Relaxed structures from a DFT study of C on S's site in CdS (F-43m)

They can include metastable forms and reference structures, such as a clean host or a free molecule. Learned potentials proposed many of the starting structures, and made any amorphous part.

A periodic cell (CCd27S26, charge -1, net moment 1 μB), relaxed in DD-RSH-CAM:
54
Lattice="-8.8163 0 8.8163 0 8.8163 8.8163 -8.8163 8.8163 0" pbc="T T T"
Cd -6.137 8.939 2.812
Cd -11.68 8.839 2.912
S -10.198 10.342 4.332
S -4.396 4.387 4.407
S -7.365 7.314 4.424
Cd -8.829 8.832 5.845
Cd -11.754 5.882 5.873
Cd -5.874 5.868 5.878
Cd -0.009 5.864 5.868
Cd -14.683 8.825 5.894
Cd -11.757 11.705 5.873
S -7.395 4.42 7.335
S -4.404 7.333 7.348
S -10.325 7.388 7.344
S -7.343 10.281 7.341
S -10.299 13.201 7.343
S -13.315 10.337 7.413
Cd -11.687 2.924 8.814
Cd -14.671 5.887 8.811
Cd -8.856 5.905 8.802
Cd -11.829 8.838 8.832
Cd -5.873 8.821 8.812
Cd -8.818 11.754 8.815
Cd -11.765 14.681 8.838
Cd -17.371 8.944 8.922
Cd -6.221 2.856 8.994
S -10.247 16.175 10.235
S -10.222 4.373 10.307
S -7.347 7.345 10.283
S -13.262 7.356 10.322
C -16.166 10.184 10.284
S -10.299 10.282 10.286
S -4.395 10.284 10.279
S -13.292 13.184 10.257
S -7.347 13.218 10.281
Cd -17.292 11.677 11.554
Cd -11.75 5.867 11.725
Cd -11.825 11.739 11.747
Cd -5.878 11.757 11.748
Cd -8.841 14.707 11.746
Cd -8.824 8.819 11.753
Cd -14.658 14.718 11.761
S -10.291 7.332 13.218
S -13.266 10.229 13.199
S -7.35 10.281 13.222
S -16.12 13.235 13.227
S -10.319 13.204 13.2
S -13.182 16.202 13.215
Cd -11.758 8.836 14.689
Cd -14.66 11.748 14.68
Cd -8.855 11.749 14.693
S -16.146 16.127 16.136
S -10.245 10.23 16.178
S -13.19 13.203 16.174

A periodic cell (CCd27S26, charge -2), relaxed in DD-RSH-CAM:
54
Lattice="-8.8163 0 8.8163 0 8.8163 8.8163 -8.8163 8.8163 0" pbc="T T T"
Cd -5.871 2.951 2.942
Cd -8.824 5.92 2.945
Cd -11.711 8.817 2.944
S -4.405 4.414 4.408
S -7.324 7.354 4.395
S -10.279 10.31 4.402
Cd -8.821 8.817 5.832
Cd -8.813 2.942 5.93
Cd -2.938 2.936 5.874
Cd -11.753 5.875 5.877
Cd -5.9 5.89 5.875
Cd -14.684 8.817 5.918
S -4.402 7.347 7.342
S -13.225 10.309 7.349
S -7.347 10.283 7.343
S -10.285 13.231 7.344
S -7.306 4.393 7.358
S -10.275 7.338 7.352
Cd -11.702 2.942 8.817
Cd -8.813 5.829 8.816
Cd -14.684 5.921 8.806
Cd -11.795 8.816 8.806
Cd -5.871 8.819 8.811
Cd -8.819 11.769 8.811
Cd -11.753 14.708 8.837
Cd -17.4 9.049 9.045
Cd -14.914 11.538 9.038
S -10.272 4.394 10.322
S -7.343 7.341 10.287
S -13.232 7.355 10.304
C -16.161 10.301 10.282
S -10.286 10.283 10.283
S -4.402 10.283 10.29
S -13.23 13.213 10.251
S -7.343 13.227 10.286
S -10.273 16.172 10.265
Cd -14.923 9.048 11.52
Cd -17.405 11.539 11.528
Cd -11.755 5.89 11.73
Cd -8.819 8.82 11.76
Cd -11.802 11.762 11.756
Cd -14.69 14.648 11.755
S -10.288 7.346 13.228
S -13.24 10.249 13.204
S -7.339 10.283 13.228
S -16.195 13.212 13.213
S -10.277 13.205 13.224
S -13.226 16.157 13.22
Cd -14.69 11.761 14.642
Cd -11.754 8.859 14.693
Cd -17.607 14.708 14.693
S -10.264 10.247 16.184
S -13.222 13.205 16.168
S -16.179 16.172 16.174

A periodic cell (CCd27S26, charge -1, net moment 1 μB), relaxed in DD-RSH-CAM:
54
Lattice="-8.8163 0 8.8163 0 8.8163 8.8163 -8.8163 8.8163 0" pbc="T T T"
Cd -5.876 2.943 2.936
Cd -8.826 5.897 2.941
Cd -11.693 8.842 2.925
S -10.189 10.356 4.318
S -4.395 4.383 4.414
S -7.335 7.329 4.411
Cd -8.81 8.84 5.829
Cd -8.834 2.933 5.908
Cd -11.751 5.891 5.878
Cd -5.876 5.865 5.879
Cd -14.694 8.842 5.925
Cd -11.754 11.707 5.875
Cd -8.813 14.682 5.872
S -4.405 7.332 7.35
S -10.301 7.396 7.338
S -7.34 10.288 7.342
S -10.293 13.199 7.339
S -7.359 4.407 7.364
S -13.313 10.356 7.438
Cd -11.707 2.93 8.804
Cd -14.679 5.897 8.812
Cd -8.837 5.908 8.797
Cd -11.811 8.842 8.828
Cd -5.867 8.825 8.81
Cd -8.813 11.759 8.818
Cd -11.757 14.683 8.823
Cd -17.422 8.95 8.976
Cd -14.986 11.692 9.073
S -10.242 4.39 10.289
S -13.235 7.346 10.313
S -7.341 7.354 10.288
C -16.158 10.17 10.285
S -10.289 10.287 10.29
S -4.397 10.288 10.283
S -13.255 13.209 10.287
S -7.343 13.222 10.286
S -10.268 16.163 10.258
Cd -17.329 11.69 11.505
Cd -14.893 8.949 11.596
Cd -11.747 5.864 11.742
Cd -8.82 8.825 11.762
Cd -11.792 11.749 11.771
Cd -14.661 14.728 11.776
S -10.282 7.33 13.22
S -13.243 10.233 13.205
S -7.345 10.288 13.23
S -16.137 13.226 13.21
S -10.291 13.213 13.228
S -13.198 16.215 13.238
Cd -11.751 8.826 14.693
Cd -14.665 11.75 14.667
S -10.257 10.231 16.185
S -13.207 13.213 16.165
S -16.166 16.145 16.159

A periodic cell (CCd27S26, net moment 2 μB), relaxed in HSE06:
54
Lattice="-8.8163 0 8.8163 0 8.8163 8.8163 -8.8163 8.8163 0" pbc="T T T"
Cd -11.691 8.843 2.917
S -4.426 4.405 4.405
S -7.379 7.366 4.374
S -10.224 10.345 4.355
Cd -2.949 2.927 5.864
Cd -11.746 5.882 5.877
Cd -5.902 5.881 5.872
Cd -0.036 5.879 5.87
Cd -8.834 8.853 5.867
S -4.43 7.34 7.339
S -10.294 7.367 7.347
S -7.344 10.289 7.346
S -10.311 13.21 7.346
S -7.374 4.384 7.374
S -13.287 10.304 7.392
Cd -11.685 2.916 8.824
Cd -8.839 5.896 8.83
Cd -2.952 5.887 8.815
Cd -11.774 8.834 8.817
Cd -5.875 8.831 8.821
Cd -8.82 11.759 8.811
Cd -17.417 8.865 8.909
Cd -14.804 11.726 8.921
C -16.278 10.259 10.242
S -10.259 16.169 10.246
S -10.228 4.371 10.327
S -13.278 7.372 10.279
S -7.345 7.351 10.288
S -10.293 10.286 10.286
S -4.393 10.284 10.282
S -13.26 13.213 10.297
S -7.347 13.215 10.279
Cd -17.363 11.696 11.647
Cd -11.763 5.871 11.737
Cd -14.8 8.88 11.685
Cd -5.879 11.746 11.742
Cd -8.845 14.684 11.732
Cd -5.858 5.923 11.78
Cd -8.819 8.822 11.754
Cd -11.77 11.754 11.757
S -10.31 7.347 13.21
S -13.272 10.272 13.191
S -7.348 10.28 13.223
S -10.29 13.206 13.226
S -16.138 13.251 13.24
S -13.175 16.198 13.221
Cd -11.763 8.83 14.697
Cd -8.839 11.726 14.705
Cd -14.68 11.772 14.701
Cd -14.692 17.627 14.689
S -16.153 16.129 16.138
S -10.24 10.22 16.193
S -13.176 13.197 16.176
Cd -14.686 14.669 17.604

A periodic cell (CCd27S26, net moment 2 μB), relaxed in DD-RSH-CAM:
54
Lattice="-8.8163 0 8.8163 0 8.8163 8.8163 -8.8163 8.8163 0" pbc="T T T"
Cd -11.69 8.845 2.916
S -4.426 4.406 4.406
S -7.381 7.365 4.375
S -10.221 10.347 4.354
Cd -2.951 2.924 5.864
Cd -11.745 5.882 5.877
Cd -5.905 5.88 5.872
Cd -0.039 5.878 5.869
Cd -2.949 8.83 5.88
Cd -8.834 8.854 5.867
S -4.431 7.339 7.337
S -10.295 7.37 7.346
S -7.343 10.29 7.347
S -10.312 13.21 7.346
S -7.377 4.386 7.375
S -13.289 10.305 7.394
Cd -11.685 2.914 8.826
Cd -8.84 5.899 8.829
Cd -2.954 5.886 8.815
Cd -11.773 8.836 8.817
Cd -5.875 8.83 8.82
Cd -8.821 11.76 8.81
Cd -17.427 8.848 8.901
Cd -14.8 11.735 8.921
C -16.281 10.256 10.24
S -10.261 16.165 10.25
S -10.228 4.375 10.323
S -13.276 7.371 10.276
S -7.344 7.352 10.288
S -10.291 10.286 10.287
S -4.394 10.285 10.282
S -13.258 13.216 10.302
S -7.347 13.214 10.279
Cd -11.765 5.871 11.735
Cd -14.796 8.871 11.687
Cd -17.369 11.709 11.652
Cd -5.879 11.747 11.743
Cd -8.844 14.681 11.733
Cd -5.855 5.928 11.781
Cd -8.82 8.82 11.755
Cd -11.769 11.753 11.757
S -10.312 7.347 13.209
S -13.274 10.273 13.189
S -7.347 10.28 13.222
S -10.29 13.205 13.227
S -16.131 13.255 13.243
S -13.17 16.201 13.223
Cd -5.875 8.813 14.688
Cd -8.838 11.725 14.705
Cd -14.678 11.771 14.704
S -16.146 16.125 16.134
S -10.239 10.22 16.193
S -13.172 13.196 16.176
Cd -14.684 14.665 17.604

A periodic cell (CCd27S26, charge -1, atomic moments summing to 0.6 μB), relaxed in r2SCAN:
54
Lattice="-8.8163 0 8.8163 0 8.8163 8.8163 -8.8163 8.8163 0" pbc="T T T"
Cd -8.705 8.939 0.338
Cd -5.877 2.943 2.941
Cd -8.813 5.878 2.978
Cd -11.751 8.826 2.975
S -7.284 7.371 4.341
S -10.223 10.357 4.314
S -4.408 4.399 4.42
Cd -8.786 8.848 5.779
Cd -11.748 5.876 5.879
Cd -5.91 5.894 5.881
Cd -11.75 11.743 5.875
Cd -8.792 2.919 5.985
Cd -14.718 8.849 5.967
S -10.246 7.372 7.289
S -4.409 7.357 7.329
S -7.342 10.282 7.323
S -10.274 13.217 7.332
S -7.272 4.362 7.426
S -13.275 10.356 7.435
Cd -8.801 5.885 8.774
Cd -2.936 5.903 8.783
Cd -11.755 8.824 8.776
Cd -5.879 8.833 8.809
Cd -8.813 11.757 8.808
Cd -14.814 11.674 9.198
S -10.32 4.443 10.242
S -13.188 7.31 10.25
S -7.341 7.343 10.285
C -16.151 10.245 10.286
S -10.29 10.278 10.279
S -4.397 10.276 10.291
S -7.345 13.214 10.284
S -13.175 13.259 10.328
S -10.313 16.126 10.322
Cd -8.685 2.858 11.364
Cd -14.796 8.94 11.423
Cd -11.751 5.903 11.783
Cd -8.813 8.831 11.752
Cd -11.759 11.749 11.799
Cd -14.697 14.705 11.789
S -16.222 13.179 13.142
S -10.271 7.355 13.241
S -13.248 10.212 13.157
S -7.342 10.279 13.242
S -10.243 13.181 13.279
S -13.249 16.186 13.285
Cd -14.706 11.739 14.587
Cd -11.748 8.887 14.694
Cd -17.591 14.711 14.689
S -13.252 13.182 16.114
S -10.244 10.209 16.237
S -16.212 16.191 16.234
Cd -11.741 11.745 17.589
Cd -14.69 14.692 17.595
